Relaxed structures from a DFT study of interstitial Cr in SiO2 (P3221)

They can include metastable forms and reference structures, such as a clean host or a free molecule. Learned potentials proposed many of the starting structures, and made any amorphous part.

A periodic cell (CrO48Si24, charge +3, net moment 3 μB), relaxed in HSE06:
73
Lattice="-4.9196 -8.521 0 -9.8392 0 0 0 0 -10.8317" pbc="T T T"
O -11.996 -6.037 -10.239
O -9.663 -1.92 -10.177
O -4.611 -1.771 -10.169
O -7.149 -5.748 -10.069
Cr -4.947 -8.52 -9.945
O -2.254 -2.789 -9.86
O -9.515 -6.725 -9.717
O -4.726 -6.601 -9.701
O -7.086 -2.496 -9.679
Si -10.939 -6.425 -9.059
Si -3.609 -2.369 -9.071
Si -8.494 -2.271 -9.012
Si -6.182 -6.262 -8.931
O -6.433 -7.879 -8.573
O -4.197 -3.695 -8.394
O -8.613 -0.704 -8.405
O -11.423 -7.774 -8.336
O -8.925 -3.442 -8.068
O -10.889 -5.199 -8.036
O -3.285 -1.225 -7.999
O -6.049 -5.346 -7.664
Si -12.52 -8.344 -7.324
Si -2.492 -0.025 -7.319
Si -10.002 -4.231 -7.113
Si -5.06 -4.167 -7.111
O -8.402 -7.421 -6.762
O -13.489 -7.215 -6.748
O -10.973 -3.129 -6.488
O -5.948 -2.975 -6.545
O -6.916 -0.671 -6.167
O -1.484 -0.551 -6.201
O -9.173 -5.043 -6.013
O -4.122 -4.765 -5.969
Si -8.636 -6.455 -5.457
Si -3.657 -6.215 -5.455
Si -6.148 -1.874 -5.389
Si -1.163 -1.931 -5.41
O -12.02 -6.086 -4.851
O -7.211 -6.261 -4.757
O -9.558 -1.733 -4.741
O -4.744 -1.464 -4.695
O -9.683 -7.065 -4.374
O -4.655 -6.785 -4.338
O -2.271 -2.264 -4.309
O -7.086 -2.42 -4.207
Si -11.079 -6.641 -3.674
Si -6.094 -6.583 -3.661
Si -8.569 -2.303 -3.615
Si -3.698 -2.076 -3.612
O -9.034 -3.757 -3.113
O -4.228 -3.493 -3.059
O -6.405 -7.958 -2.856
O -11.854 -7.84 -2.897
O -6.059 -5.375 -2.594
O -10.863 -5.542 -2.519
O -8.576 -1.308 -2.318
O -3.47 -1.11 -2.306
Si -9.969 -4.349 -1.963
Si -5.077 -4.286 -1.961
Si -7.415 -8.494 -1.745
Si -7.612 -0.174 -1.742
O -10.95 -3.164 -1.411
O -8.231 -7.305 -1.074
O -5.953 -3.298 -1.05
O -4.019 -5.084 -0.993
O -13.545 -7.818 -0.661
O -9.103 -4.82 -0.682
O -6.514 -0.734 -0.727
O -1.517 -0.637 -0.489
Si -13.415 -6.252 -0.053
Si -11.107 -2.257 -0.141
Si -8.523 -6.15 -0.004
Si -6.023 -2.086 -0.014

A periodic cell (CrO48Si24, charge +2, net moment 4 μB), relaxed in HSE06:
73
Lattice="-4.9196 -8.521 0 -9.8392 0 0 0 0 -10.8317" pbc="T T T"
Si -8.491 -6.236 -10.818
Si -6.01 -2.063 -10.829
O -11.924 -5.944 -10.194
O -9.537 -1.982 -10.183
O -4.567 -1.795 -10.186
O -7.079 -5.845 -10.127
Cr -9.549 -0.002 -9.92
O -9.486 -6.732 -9.654
O -4.616 -6.544 -9.654
O -2.161 -2.69 -9.717
O -7.005 -2.584 -9.65
Si -10.929 -6.461 -9.013
Si -8.435 -2.398 -8.991
Si -3.57 -2.293 -9.024
Si -6.112 -6.292 -8.947
O -11.504 -7.84 -8.41
O -6.434 -7.812 -8.448
O -4.124 -3.615 -8.309
O -8.9 -3.67 -8.19
O -8.515 -0.967 -8.161
O -3.358 -1.104 -7.969
O -10.884 -5.347 -7.862
O -6.03 -5.281 -7.739
Si -12.466 -8.451 -7.274
Si -7.406 -8.477 -7.274
Si -9.955 -4.279 -7.101
Si -5.032 -4.175 -7.102
O -13.452 -7.332 -6.685
O -8.371 -7.348 -6.67
O -10.864 -3.08 -6.555
O -5.951 -3.029 -6.478
O -6.721 -0.622 -6.102
O -1.539 -0.558 -6.13
O -4.107 -4.854 -5.985
O -9.11 -4.957 -5.921
Si -8.54 -6.366 -5.389
Si -13.458 -6.284 -5.437
Si -10.953 -1.941 -5.414
Si -6.077 -1.896 -5.344
O -11.972 -6.135 -4.847
O -7.109 -6.14 -4.701
O -9.514 -1.713 -4.732
O -4.639 -1.542 -4.71
O -9.565 -6.991 -4.303
O -4.598 -6.815 -4.276
O -2.184 -2.392 -4.307
O -7.047 -2.388 -4.161
Si -10.999 -6.629 -3.666
Si -6.036 -6.585 -3.595
Si -8.534 -2.242 -3.571
Si -3.616 -2.164 -3.621
O -4.183 -3.574 -3.086
O -9.017 -3.673 -3.022
O -6.456 -7.968 -2.873
O -11.644 -7.9 -2.903
O -10.867 -5.492 -2.536
O -5.949 -5.441 -2.458
O -8.532 -1.193 -2.324
O -3.45 -1.179 -2.342
Si -9.947 -4.35 -1.908
Si -5.037 -4.246 -1.909
Si -7.548 -0.073 -1.732
Si -2.488 -0.051 -1.734
O -10.944 -3.242 -1.273
O -5.963 -3.172 -1.154
O -8.284 -7.425 -1.042
O -13.44 -7.559 -0.845
O -3.989 -4.857 -0.816
O -9.044 -4.914 -0.698
O -6.586 -0.682 -0.595
O -1.52 -0.717 -0.557
Si -11.032 -2.236 -0.061
Si -13.357 -6.127 -0.017

A periodic cell (CrO48Si24, charge +1, net moment 5 μB), relaxed in HSE06:
73
Lattice="-4.9196 -8.521 0 -9.8392 0 0 0 0 -10.8317" pbc="T T T"
Si -8.546 -6.282 -10.808
O -4.63 -1.763 -10.177
O -11.953 -5.876 -10.11
O -7.14 -5.869 -10.134
O -9.589 -2.076 -10.133
Cr -9.538 -0.008 -10.062
O -9.55 -6.785 -9.655
O -4.645 -6.474 -9.744
O -2.231 -2.696 -9.682
O -7.054 -2.608 -9.723
Si -10.98 -6.509 -8.977
Si -6.108 -6.311 -9.002
Si -8.461 -2.46 -8.984
Si -3.631 -2.253 -9.014
O -11.579 -7.898 -8.424
O -6.462 -7.789 -8.439
O -8.906 -3.818 -8.282
O -4.18 -3.55 -8.257
O -3.415 -1.049 -7.974
O -8.431 -1.235 -7.92
O -10.865 -5.459 -7.763
O -6.041 -5.289 -7.788
Si -7.403 -8.463 -7.284
Si -7.556 -0.033 -7.251
Si -9.913 -4.334 -7.118
Si -5.07 -4.206 -7.093
O -13.469 -7.44 -6.64
O -8.322 -7.324 -6.63
O -10.801 -3.108 -6.584
O -6.009 -3.111 -6.403
O -1.549 -0.6 -6.155
O -6.617 -0.599 -6.079
O -4.115 -4.926 -6.022
O -9.036 -4.922 -5.907
Si -13.451 -6.342 -5.444
Si -8.468 -6.329 -5.369
Si -10.919 -1.969 -5.448
Si -6.068 -1.912 -5.329
O -11.955 -6.173 -4.878
O -4.594 -1.605 -4.762
O -7.051 -6.097 -4.654
O -9.501 -1.705 -4.737
O -9.502 -6.95 -4.3
O -2.144 -2.441 -4.337
O -4.568 -6.822 -4.238
O -7.041 -2.342 -4.121
Si -10.958 -6.627 -3.7
Si -3.578 -2.196 -3.659
Si -5.992 -6.564 -3.536
Si -8.53 -2.171 -3.539
O -4.144 -3.594 -3.097
O -11.501 -7.947 -2.956
O -9.016 -3.583 -2.938
O -6.45 -7.936 -2.825
O -10.869 -5.447 -2.609
O -5.884 -5.422 -2.399
O -3.454 -1.168 -2.42
O -8.536 -1.06 -2.353
Si -9.974 -4.333 -1.893
Si -5.009 -4.18 -1.879
Si -12.438 -8.475 -1.767
Si -2.513 -0.069 -1.734
O -11 -3.283 -1.221
O -5.969 -3.059 -1.237
O -13.29 -7.241 -1.115
O -8.341 -7.466 -1.042
O -9.095 -4.969 -0.709
O -3.987 -4.674 -0.716
O -1.607 -0.786 -0.574
O -6.632 -0.602 -0.583
Si -3.511 -6.029 -0.031
Si -11.067 -2.261 -0.007
Si -6.066 -2.006 -0.023

A periodic cell (CrO48Si24, net moment 4 μB), relaxed in HSE06:
73
Lattice="-4.9196 -8.521 0 -9.8392 0 0 0 0 -10.8317" pbc="T T T"
Si -6.081 -1.945 -10.803
O -9.567 -1.745 -10.253
O -7.132 -5.987 -10.207
O -12.087 -6.018 -10.118
O -4.672 -1.608 -10.103
O -9.58 -6.771 -9.779
O -4.706 -6.834 -9.713
Cr -12.038 -3.945 -9.737
O -7.106 -2.435 -9.669
O -2.185 -2.077 -9.217
Si -8.594 -2.206 -9.082
Si -10.966 -6.57 -9.028
Si -6.148 -6.518 -9.049
Si -3.733 -1.971 -8.85
O -11.519 -7.914 -8.386
O -9.038 -3.604 -8.393
O -4.136 -3.497 -8.361
O -6.714 -7.835 -8.34
O -10.876 -5.388 -7.918
O -5.971 -5.354 -7.949
O -8.517 -1.098 -7.895
O -3.862 -0.899 -7.664
Si -5.087 -4.215 -7.253
Si -12.489 -8.513 -7.229
Si -9.945 -4.228 -7.227
Si -7.6 -8.443 -7.139
O -6.037 -3.077 -6.651
O -13.395 -7.339 -6.605
O -10.944 -3.144 -6.596
O -8.427 -7.256 -6.464
O -4.163 -4.855 -6.098
O -6.626 -0.59 -6.072
O -1.703 -0.64 -6.079
O -9.026 -4.804 -6.045
Si -6.061 -1.973 -5.476
Si -3.634 -6.227 -5.435
Si -1.169 -2.02 -5.438
Si -8.515 -6.146 -5.318
O -12.012 -5.976 -4.811
O -9.548 -1.805 -4.796
O -4.604 -1.778 -4.835
O -7.065 -5.94 -4.667
O -4.617 -6.721 -4.259
O -7.036 -2.502 -4.329
O -2.181 -2.532 -4.3
O -9.551 -6.657 -4.206
Si -8.493 -2.323 -3.684
Si -6.05 -6.507 -3.55
Si -11.026 -6.43 -3.614
Si -3.619 -2.25 -3.647
O -8.833 -3.813 -3.158
O -11.533 -7.815 -2.978
O -6.528 -7.906 -2.923
O -4.129 -3.615 -2.948
O -10.964 -5.277 -2.49
O -8.371 -1.192 -2.538
O -3.568 -1.086 -2.544
O -5.952 -5.407 -2.373
Si -9.88 -4.184 -1.975
Si -7.515 -0.025 -1.865
Si -5.03 -4.24 -1.772
Si -2.587 -0.043 -1.802
O -10.521 -2.761 -1.66
O -13.402 -7.441 -1.182
O -8.436 -7.372 -1.22
O -5.923 -3.103 -1.081
O -9.083 -4.866 -0.731
O -6.578 -0.595 -0.688
O -4.095 -4.915 -0.622
O -1.792 -0.754 -0.62
Si -8.552 -6.242 -0.091
Si -10.999 -2.218 -0.139
Si -3.692 -6.356 -0.024

A periodic cell (CrO48Si24, charge -1, net moment 5 μB), relaxed in HSE06:
73
Lattice="-4.9196 -8.521 0 -9.8392 0 0 0 0 -10.8317" pbc="T T T"
Si -6.115 -1.969 -10.827
O -4.625 -1.794 -10.213
O -7.378 -5.676 -10.116
O -12.179 -5.9 -9.998
O -4.894 -6.55 -9.843
O -2.133 -2.57 -9.782
Cr -9.877 -0.238 -9.759
O -9.709 -6.763 -9.68
O -7.089 -2.51 -9.692
Si -6.291 -6.193 -9.068
Si -3.559 -2.261 -9.108
Si -8.575 -2.151 -9.005
Si -11.102 -6.484 -8.937
O -6.659 -7.67 -8.483
O -9.063 -3.651 -8.45
O -11.626 -7.872 -8.321
O -4.058 -3.592 -8.346
O -3.422 -1.087 -8.005
O -6.075 -5.164 -7.873
O -10.916 -5.391 -7.776
O -8.101 -1.495 -7.514
Si -7.48 -8.456 -7.307
Si -9.919 -4.231 -7.242
Si -5.01 -4.161 -7.179
Si -7.494 -0.083 -7.106
O -13.534 -7.558 -6.565
O -8.428 -7.373 -6.612
O -10.832 -3.094 -6.551
O -5.787 -2.986 -6.435
O -1.554 -0.562 -6.222
O -4.129 -4.994 -6.128
O -8.97 -4.87 -6.092
O -6.442 -0.431 -5.924
Si -13.486 -6.378 -5.461
Si -10.922 -1.917 -5.464
Si -8.5 -6.259 -5.441
Si -5.998 -1.85 -5.307
O -11.98 -6.243 -4.956
O -7.04 -6.056 -4.787
O -9.521 -1.613 -4.746
O -4.585 -1.547 -4.615
O -9.497 -6.796 -4.314
O -2.153 -2.358 -4.349
O -4.602 -6.74 -4.209
O -7.072 -2.393 -4.236
Si -10.957 -6.44 -3.718
Si -6.061 -6.482 -3.582
Si -3.541 -2.188 -3.572
Si -8.525 -2.127 -3.574
O -4.17 -3.586 -3.076
O -6.574 -7.823 -2.86
O -10.958 -5.097 -2.914
O -9.075 -3.453 -2.903
O -11.395 -7.717 -2.829
O -6.004 -5.324 -2.464
O -8.407 -0.93 -2.494
O -3.413 -1.161 -2.339
Si -5.084 -4.14 -1.875
Si -12.383 -8.385 -1.763
Si -10.114 -4.142 -1.813
Si -2.408 -0.101 -1.685
O -11.591 -3.346 -1.498
O -6.016 -2.997 -1.248
O -13.353 -7.257 -1.103
O -9.36 -5.46 -1.127
O -1.301 -0.852 -0.757
O -8.148 -7.687 -0.697
O -4.157 -4.726 -0.686
O -6.588 -0.54 -0.593
O -9.586 -3.132 -0.397
Si -11.03 -2.436 -0.275
Si -8.68 -6.334 -0.013
Si -3.678 -6.088 -0.012

A periodic cell (CrO48Si24, charge -2, net moment 4 μB), relaxed in HSE06:
73
Lattice="-4.9196 -8.521 0 -9.8392 0 0 0 0 -10.8317" pbc="T T T"
Si -8.542 -6.174 -10.777
Si -6.175 -2.067 -10.824
O -9.516 -1.817 -10.574
O -12.05 -6.142 -10.262
O -4.691 -1.818 -10.209
O -7.09 -5.935 -10.114
Cr -14.366 -8.461 -9.765
O -2.2 -2.484 -9.754
O -9.564 -6.699 -9.651
O -7.177 -2.485 -9.673
Si -11.073 -6.517 -9.064
Si -3.66 -2.326 -9.088
O -4.673 -6.664 -8.921
Si -6.211 -6.361 -8.802
Si -8.514 -1.955 -8.777
O -4.14 -3.724 -8.45
O -9.255 -3.412 -8.419
O -11.461 -7.893 -8.3
O -6.873 -7.777 -8.329
O -10.998 -5.34 -7.952
O -3.609 -1.223 -7.901
O -6.318 -5.146 -7.722
Si -10.063 -4.197 -7.306
O -7.694 -1.687 -7.302
Si -5.012 -4.318 -7.225
Si -2.766 -0.049 -7.206
Si -7.238 -0.169 -7.072
O -8.62 -7.456 -6.527
O -11.057 -3.217 -6.475
O -13.281 -7.749 -6.388
O -5.544 -3.084 -6.379
O -4.054 -5.186 -6.258
O -9.041 -4.87 -6.236
O -1.823 -0.694 -6.059
O -6.113 -0.446 -5.922
Si -8.528 -6.207 -5.521
Si -13.428 -6.476 -5.432
Si -1.256 -2.044 -5.381
Si -5.925 -1.94 -5.34
O -7.039 -6.026 -4.927
O -9.634 -1.757 -4.787
O -12.019 -6.152 -4.715
O -7.143 -2.486 -4.428
O -4.62 -1.757 -4.433
O -4.677 -6.841 -4.3
O -9.44 -6.561 -4.269
O -2.17 -2.517 -4.139
Si -6.124 -6.526 -3.691
Si -8.542 -2.203 -3.695
Si -10.902 -6.564 -3.626
Si -3.579 -2.322 -3.383
O -11.078 -8.08 -3.091
O -6.726 -7.869 -3.02
O -9.037 -3.53 -2.925
O -4.051 -3.722 -2.766
O -8.359 -0.995 -2.658
O -6.056 -5.383 -2.565
O -10.836 -5.417 -2.504
O -3.518 -1.185 -2.248
Si -12.212 -8.496 -2.007
Si -7.553 -8.462 -1.762
Si -10.002 -4.232 -1.828
O -12.869 -7.064 -1.743
Si -5.097 -4.387 -1.716
O -11.102 -3.18 -1.28
O -8.442 -7.296 -1.112
O -6.047 -3.228 -1.12
O -6.587 -0.691 -0.749
O -4.305 -5.151 -0.571
O -9.082 -4.823 -0.642
O -1.68 -0.577 -0.642
Si -13.461 -6.643 -0.228
Si -1.193 -2.046 -0.122

A periodic cell (CrO48Si24, charge -3, net moment 1 μB), relaxed in HSE06:
73
Lattice="-4.9196 -8.521 0 -9.8392 0 0 0 0 -10.8317" pbc="T T T"
Si -10.892 -2.034 -10.83
Si -5.974 -1.891 -10.702
Si -8.315 -6.268 -10.604
O -11.342 -6.199 -10.423
O -6.782 -6.083 -10.187
O -9.434 -1.757 -10.222
O -4.485 -1.894 -10.043
O -4.387 -7.012 -9.942
O -6.992 -2.504 -9.564
O -1.997 -2.435 -9.589
O -9.105 -6.661 -9.253
Si -5.692 -6.605 -9.107
Si -10.731 -6.51 -9.026
Si -8.455 -2.164 -9.006
Si -3.436 -2.215 -8.894
O -6.309 -7.879 -8.302
O -11.24 -7.825 -8.235
O -9.037 -3.453 -8.223
O -3.834 -3.526 -8.095
O -5.525 -5.455 -8
O -10.966 -5.245 -8.031
O -8.406 -0.931 -7.981
O -3.359 -0.985 -7.849
Si -12.307 -8.462 -7.209
Si -7.317 -8.414 -7.163
Si -10.092 -4.18 -7.234
Si -4.742 -4.386 -7.076
O -11.071 -3.082 -6.572
O -13.174 -7.338 -6.512
O -8.219 -7.269 -6.503
O -5.87 -3.387 -6.435
O -6.521 -0.852 -6.199
O -9.293 -4.928 -6.066
O -3.835 -5.021 -5.968
O -1.555 -0.592 -5.97
Si -6.039 -2.153 -5.412
Si -1.172 -2.03 -5.351
Si -8.776 -6.276 -5.349
Si -13.447 -6.51 -5.084
O -9.528 -2.044 -4.768
O -4.614 -1.791 -4.744
O -9.888 -7.023 -4.474
O -5.178 -6.384 -4.54
O -7.599 -5.771 -4.413
O -12.123 -5.835 -4.348
O -13.28 -7.971 -4.155
O -7.057 -2.534 -4.227
O -2.178 -2.418 -4.152
Si -6.374 -6.334 -3.517
Si -8.507 -2.331 -3.543
Si -3.659 -2.255 -3.535
Si -11.13 -6.726 -3.389
O -6.953 -7.768 -2.991
O -4.184 -3.625 -2.901
O -8.912 -3.711 -2.821
Si -13.169 -8.099 -2.517
O -6.234 -5.2 -2.377
O -8.563 -1.226 -2.401
O -3.64 -1.142 -2.364
O -10.583 -5.569 -2.265
O -4.714 -7.369 -1.823
Si -5.138 -4.219 -1.724
Si -2.682 -0.002 -1.739
Si -9.779 -4.354 -1.635
Cr -11.507 -7.301 -1.211
O -10.803 -3.25 -1.045
O -5.94 -3.008 -1.05
O -8.46 -7.467 -0.862
O -4.225 -5.005 -0.673
O -1.647 -0.737 -0.738
Si -13.613 -6.621 -0.647
O -8.811 -4.886 -0.447
O -6.341 -0.462 -0.327

A periodic cell (CrO48Si24, charge +4, net moment 2 μB), relaxed in HSE06:
73
Lattice="-4.9196 -8.521 0 -9.8392 0 0 0 0 -10.8317" pbc="T T T"
Si -8.603 -6.178 -10.825
O -11.971 -6.131 -10.272
Cr -5.141 -8.376 -10.238
O -7.106 -5.952 -10.211
O -2.541 -2.574 -10.21
O -4.923 -1.718 -10.081
O -7.32 -2.74 -9.814
O -9.525 -6.717 -9.641
O -4.714 -6.663 -9.644
O -9.52 -1.266 -9.615
Si -3.755 -2.272 -9.142
Si -11.006 -6.59 -9.027
Si -6.231 -6.245 -8.911
Si -8.457 -2.364 -8.776
O -11.523 -7.999 -8.459
O -6.453 -7.832 -8.511
O -9.278 -3.659 -8.396
O -4.122 -3.653 -8.421
O -3.322 -1.147 -8.1
O -11.1 -5.462 -7.898
O -6.118 -5.153 -7.795
O -8.067 -1.428 -7.56
Si -2.52 -0.026 -7.303
Si -10.176 -4.339 -7.212
Si -4.982 -4.143 -7.137
Si -7.338 -0.043 -7.131
O -8.386 -7.405 -6.704
O -13.358 -7.495 -6.646
O -11.098 -3.191 -6.577
O -5.639 -2.892 -6.394
O -1.578 -0.634 -6.167
O -9.22 -4.994 -6.103
O -4.103 -4.973 -6.112
O -6.304 -0.395 -5.948
Si -13.459 -6.37 -5.489
Si -8.623 -6.347 -5.477
Si -10.951 -2.023 -5.485
Si -5.869 -1.778 -5.25
O -7.17 -6.007 -4.856
O -9.452 -1.873 -4.944
O -12.028 -6.115 -4.819
O -4.682 -6.856 -4.369
O -4.506 -1.469 -4.395
O -9.593 -6.919 -4.297
O -2.051 -2.411 -4.211
O -6.955 -2.291 -4.189
Si -6.121 -6.517 -3.773
Si -8.486 -2.237 -3.717
Si -11.028 -6.529 -3.644
Si -3.475 -2.321 -3.544
O -6.709 -7.908 -3.105
O -8.844 -3.656 -3.048
O -4.072 -3.678 -2.98
O -11.717 -7.697 -2.736
O -10.863 -5.309 -2.605
O -8.671 -1.077 -2.575
O -5.993 -5.481 -2.535
Si -9.867 -4.242 -1.975
O -3.081 -1.454 -2
Si -5.102 -4.316 -1.906
Si -7.487 -8.343 -1.825
Si -7.698 -0.086 -1.805
O -10.774 -2.996 -1.425
O -5.987 -3.197 -1.197
O -8.491 -7.372 -1.119
O -13.717 -7.689 -0.779
O -4.105 -4.953 -0.775
Si -2.002 -2.097 -0.767
O -9.093 -4.841 -0.697
O -6.824 -0.771 -0.67
O -1.503 -0.456 -0.615
Si -13.422 -6.21 -0.008
Si -6.257 -2.125 -0.029

A periodic cell (CrO48Si24, charge -4, net moment 2 μB), relaxed in HSE06:
73
Lattice="-4.9196 -8.521 0 -9.8392 0 0 0 0 -10.8317" pbc="T T T"
Si -8.773 -6.25 -10.81
Si -6.051 -2.049 -10.752
Si -10.585 -1.625 -10.763
O -11.667 -6.222 -10.638
Si -13.326 -6.322 -10.508
O -7.248 -6.082 -10.356
O -4.577 -1.636 -10.206
O -9.462 -2.589 -9.912
O -2.004 -1.968 -9.697
O -9.601 -6.584 -9.486
O -6.846 -2.676 -9.472
Si -6.092 -6.8 -9.403
Si -11.22 -6.246 -9.052
Si -3.465 -2.032 -9.092
O -13.111 -5.911 -8.881
Si -8.315 -2.41 -8.859
O -5.695 -5.476 -8.477
O -3.784 -3.488 -8.541
O -6.861 -7.63 -8.186
O -10.867 -4.892 -8.193
O -8.336 -0.923 -8.195
O -11.348 -7.573 -8.064
O -3.602 -1.051 -7.796
Si -4.502 -4.692 -7.749
O -8.611 -3.485 -7.668
Si -7.317 -0.098 -7.257
Si -7.661 -8.419 -7.083
Si -9.994 -4.123 -7.125
O -5.53 -3.7 -6.725
O -6.341 -1.165 -6.554
O -3.712 -5.33 -6.469
O -10.947 -2.965 -6.521
O -8.653 -7.486 -6.215
O -13.129 -7.907 -6.113
O -1.709 -0.526 -5.991
O -9.599 -5.068 -5.889
Si -5.945 -2.518 -5.763
Si -13.518 -6.513 -5.405
Si -1.173 -1.888 -5.33
Si -8.878 -6.294 -5.157
O -7.198 -2.87 -4.784
O -4.703 -2.074 -4.81
O -5.108 -6.684 -4.692
O -9.554 -1.713 -4.692
O -7.479 -5.764 -4.571
O -12.383 -6.111 -4.362
O -2.197 -2.392 -4.188
O -9.884 -6.813 -4.008
Si -8.361 -2.35 -3.775
Si -6.305 -6.437 -3.651
Si -3.695 -2.307 -3.588
Si -11.266 -6.405 -3.238
O -7.08 -7.74 -3.125
O -8.972 -3.626 -2.997
O -4.044 -3.682 -2.839
O -7.773 -1.322 -2.743
O -5.926 -5.405 -2.47
O -11.076 -4.995 -2.497
O -3.827 -1.091 -2.546
O -11.701 -7.56 -2.275
O -14.296 -7.942 -2.24
Si -7.861 -8.427 -1.879
Si -9.996 -4.029 -1.795
Si -4.967 -4.357 -1.686
Si -7.932 -0.059 -1.614
O -10.736 -2.754 -1.192
O -8.858 -7.39 -1.149
O -5.902 -3.228 -1.031
O -1.865 -0.434 -0.859
O -9.162 -4.865 -0.711
O -4.037 -4.988 -0.558
O -6.813 -0.807 -0.508
Cr -4.968 -7.949 -0.447

A periodic cell (CrO48Si24, charge +4, net moment 2 μB), relaxed in HSE06:
73
Lattice="-4.9196 -8.521 0 -9.8392 0 0 0 0 -10.8317" pbc="T T T"
O -11.975 -6.038 -10.234
O -9.65 -1.926 -10.177
O -4.581 -1.763 -10.174
O -7.126 -5.738 -10.085
Cr -0.018 0 -9.944
O -2.236 -2.805 -9.847
O -9.486 -6.723 -9.708
O -4.713 -6.597 -9.696
O -7.065 -2.488 -9.686
Si -10.914 -6.425 -9.06
Si -3.594 -2.373 -9.072
Si -8.474 -2.269 -9.022
Si -6.172 -6.255 -8.938
O -6.436 -7.872 -8.579
O -4.202 -3.698 -8.407
O -8.599 -0.7 -8.41
O -11.389 -7.775 -8.33
O -8.893 -3.437 -8.066
O -10.873 -5.198 -8.031
O -3.278 -1.242 -7.979
O -6.055 -5.351 -7.657
Si -12.511 -8.331 -7.347
Si -2.487 -0.024 -7.337
Si -9.98 -4.222 -7.132
Si -5.074 -4.154 -7.132
O -8.395 -7.417 -6.764
O -13.465 -7.174 -6.785
O -5.957 -2.951 -6.568
O -10.931 -3.101 -6.493
O -6.947 -0.649 -6.158
O -1.474 -0.52 -6.203
O -9.174 -5.029 -6.008
O -4.146 -4.731 -5.965
Si -8.67 -6.455 -5.48
Si -3.685 -6.19 -5.495
Si -6.18 -1.864 -5.413
Si -1.168 -1.903 -5.427
O -12.079 -6.059 -4.804
O -7.288 -6.296 -4.677
O -9.604 -1.704 -4.669
O -4.781 -1.462 -4.68
O -9.758 -7.073 -4.427
O -4.72 -6.804 -4.421
O -2.317 -2.26 -4.366
O -7.123 -2.425 -4.238
Si -11.126 -6.645 -3.647
Si -6.109 -6.609 -3.634
Si -8.584 -2.318 -3.581
Si -3.722 -2.082 -3.602
O -9.043 -3.781 -3.117
O -4.23 -3.503 -3.065
O -11.901 -7.848 -2.9
O -6.381 -7.987 -2.838
O -6.03 -5.392 -2.595
O -10.849 -5.563 -2.504
O -8.562 -1.342 -2.28
O -3.459 -1.112 -2.318
Si -9.967 -4.356 -1.946
Si -5.057 -4.296 -1.945
Si -7.407 -8.503 -1.724
Si -7.609 -0.188 -1.717
O -10.95 -3.165 -1.414
O -8.225 -7.3 -1.085
O -3.991 -5.103 -1.005
O -5.93 -3.306 -1.043
O -9.094 -4.82 -0.674
O -6.473 -0.737 -0.746
O -13.531 -7.828 -0.643
O -1.518 -0.65 -0.478
Si -11.095 -2.271 -0.13
Si -13.396 -6.256 -0.04
Si -8.505 -6.149 -0.003
Si -5.995 -2.084 -0.013

A periodic cell (CrO48Si24, charge -3, net moment 3 μB), relaxed in HSE06:
73
Lattice="-4.9196 -8.521 0 -9.8392 0 0 0 0 -10.8317" pbc="T T T"
Si -8.317 -6.328 -10.601
O -11.164 -6.238 -10.599
Si -5.932 -1.999 -10.619
O -6.783 -6.124 -10.18
O -9.353 -1.774 -10.187
O -4.414 -1.995 -10.051
O -4.389 -6.913 -9.846
O -1.922 -2.488 -9.61
O -6.94 -2.612 -9.477
O -9.084 -6.658 -9.216
Si -10.72 -6.474 -9.124
Si -5.726 -6.544 -9.031
Si -8.4 -2.194 -8.95
Si -3.352 -2.259 -8.898
O -11.309 -7.721 -8.295
O -6.274 -7.813 -8.184
O -11.019 -5.146 -8.238
O -9.009 -3.453 -8.149
O -3.796 -3.531 -8.064
O -5.624 -5.335 -7.982
O -8.346 -0.939 -7.955
O -3.268 -1.003 -7.887
Si -10.137 -4.224 -7.287
Si -12.297 -8.393 -7.223
Si -7.27 -8.465 -7.097
Si -4.776 -4.318 -7.054
O -11.117 -3.164 -6.571
O -13.205 -7.313 -6.508
O -8.236 -7.423 -6.366
O -5.852 -3.271 -6.396
O -9.423 -5.121 -6.178
O -6.411 -0.711 -6.24
O -3.891 -5.004 -5.963
O -1.472 -0.682 -5.953
Si -5.964 -1.996 -5.412
Si -8.919 -6.387 -5.326
Si -10.976 -2.135 -5.341
Si -13.578 -6.499 -5.09
O -9.477 -2.291 -4.801
O -4.513 -1.701 -4.763
O -5.359 -6.346 -4.66
O -10.087 -7.087 -4.484
O -7.807 -5.789 -4.347
O -13.514 -7.957 -4.171
O -12.329 -5.83 -4.24
O -6.977 -2.252 -4.189
O -2.135 -2.47 -4.121
Si -6.496 -6.316 -3.566
Si -8.454 -2.299 -3.543
Si -3.621 -2.255 -3.541
Si -11.164 -6.511 -3.306
O -6.961 -7.776 -2.991
O -4.248 -3.601 -2.953
O -10.384 -5.158 -2.772
Si -13.366 -8.138 -2.56
O -8.483 -3.608 -2.637
O -8.889 -1.205 -2.466
O -6.236 -5.216 -2.418
O -3.585 -1.186 -2.332
Si -5.159 -4.223 -1.762
O -4.787 -7.339 -1.742
Si -9.608 -4.288 -1.718
Si -2.626 -0.041 -1.72
Cr -11.599 -7.522 -1.185
O -10.666 -3.241 -1.075
O -5.955 -3.044 -1.026
O -8.435 -7.555 -0.824
O -4.208 -4.989 -0.721
O -1.578 -0.76 -0.722
Si -3.838 -6.607 -0.581
O -8.798 -4.988 -0.506
O -6.333 -0.55 -0.151
Si -10.797 -2.06 -0.003
